Relaxed structures: GaAs

The crystal structure of GaAs was changed from zinc blende to NiAs type, wurtzite or rocksalt. The composition was held, and the atoms and the lattice relaxed within each structure's symmetry.

GaAs (P63/mmc), relaxed in PBE (VASP):
{"group": "P6_3/mmc", "cell": {"a": 3.762, "c": 6.47}, "sites": [["As", "2c", "1/3", "2/3", 0.25], ["Ga", "2a", 0, 0, 0]]}
